Relaxed structures: LuNbO4

In LuNbO4, every Lu atom was replaced by Al, Sc, V or La. Each began in the structure of LuNbO4, and the atoms and the lattice relaxed within its symmetry.

LuNbO4 (P-4m2), unstable to distortion according to a learned potential, relaxed in PBEsol (our DFT code):
{"group": "P-4m2", "cell": {"a": 3.535, "c": 5.301}, "sites": [["Lu", "1c", 0.5, 0.5, 0.5], ["Nb", "1a", 0, 0, 0], ["O", "2g", 0, 0.5, 0.1756], ["O", "2g", 0, 0.5, 0.7231]]}

LuNbO4 (P-4m2), unstable to distortion according to a learned potential, relaxed in SCAN (VASP):
{"group": "P-4m2", "cell": {"a": 3.541, "c": 5.33}, "sites": [["Lu", "1c", 0.5, 0.5, 0.5], ["Nb", "1a", 0, 0, 0], ["O", "2g", 0, 0.5, 0.1732], ["O", "2g", 0, 0.5, 0.7212]]}

AlNbO4 (P-4m2), unstable to distortion according to a learned potential, relaxed in PBEsol (our DFT code):
{"group": "P-4m2", "cell": {"a": 3.377, "c": 5.124}, "sites": [["Al", "1c", 0.5, 0.5, 0.5], ["Nb", "1a", 0, 0, 0], ["O", "2g", 0, 0.5, 0.17], ["O", "2g", 0, 0.5, 0.6705]]}

AlNbO4 (P-4m2), unstable to distortion according to a learned potential, relaxed in SCAN (VASP):
{"group": "P-4m2", "cell": {"a": 3.374, "c": 5.149}, "sites": [["Al", "1c", 0.5, 0.5, 0.5], ["Nb", "1a", 0, 0, 0], ["O", "2g", 0, 0.5, 0.1669], ["O", "2g", 0, 0.5, 0.6667]]}

ScNbO4 (P-4m2), unstable to distortion according to a learned potential, relaxed in PBEsol (our DFT code):
{"group": "P-4m2", "cell": {"a": 3.48, "c": 5.155}, "sites": [["Nb", "1a", 0, 0, 0], ["O", "2g", 0, 0.5, 0.1778], ["O", "2g", 0, 0.5, 0.7067], ["Sc", "1c", 0.5, 0.5, 0.5]]}

ScNbO4 (P-4m2), unstable to distortion according to a learned potential, relaxed in SCAN (VASP):
{"group": "P-4m2", "cell": {"a": 3.491, "c": 5.188}, "sites": [["Nb", "1a", 0, 0, 0], ["O", "2g", 0, 0.5, 0.1755], ["O", "2g", 0, 0.5, 0.7064], ["Sc", "1c", 0.5, 0.5, 0.5]]}

VNbO4 (P-4m2), spin-polarized, unstable to distortion according to a learned potential, relaxed in PBEsol (our DFT code):
{"group": "P-4m2", "cell": {"a": 3.418, "c": 5.037}, "sites": [["Nb", "1a", 0, 0, 0], ["O", "2g", 0, 0.5, 0.1875], ["O", "2g", 0, 0.5, 0.6939], ["V", "1c", 0.5, 0.5, 0.5]]}

VNbO4 (P-4m2), spin-polarized, unstable to distortion according to a learned potential, relaxed in SCAN (VASP):
{"group": "P-4m2", "cell": {"a": 3.434, "c": 5.069}, "sites": [["Nb", "1a", 0, 0, 0], ["O", "2g", 0, 0.5, 0.1842], ["O", "2g", 0, 0.5, 0.6987], ["V", "1c", 0.5, 0.5, 0.5]]}

LaNbO4 (P-4m2), unstable to distortion according to a learned potential, relaxed in PBEsol (our DFT code):
{"group": "P-4m2", "cell": {"a": 3.605, "c": 5.695}, "sites": [["La", "1c", 0.5, 0.5, 0.5], ["Nb", "1a", 0, 0, 0], ["O", "2g", 0, 0.5, 0.1612], ["O", "2g", 0, 0.5, 0.7443]]}

LaNbO4 (P-4m2), unstable to distortion according to a learned potential, relaxed in SCAN (VASP):
{"group": "P-4m2", "cell": {"a": 3.612, "c": 5.767}, "sites": [["La", "1c", 0.5, 0.5, 0.5], ["Nb", "1a", 0, 0, 0], ["O", "2g", 0, 0.5, 0.156], ["O", "2g", 0, 0.5, 0.7409]]}

VNbO4 (P-4m2), held on the lattice of LuNbO4, spin-polarized, relaxed in PBEsol (our DFT code):
{"group": "P-4m2", "cell": {"a": 3.535, "c": 5.301}, "sites": [["Nb", "1a", 0, 0, 0], ["O", "2g", 0, 0.5, 0.1609], ["O", "2g", 0, 0.5, 0.6748], ["V", "1c", 0.5, 0.5, 0.5]]}

VNbO4 (P-4m2), held on the lattice of LuNbO4, spin-polarized, relaxed in SCAN (VASP):
{"group": "P-4m2", "cell": {"a": 3.541, "c": 5.331}, "sites": [["Nb", "1a", 0, 0, 0], ["O", "2g", 0, 0.5, 0.1599], ["O", "2g", 0, 0.5, 0.6834], ["V", "1c", 0.5, 0.5, 0.5]]}
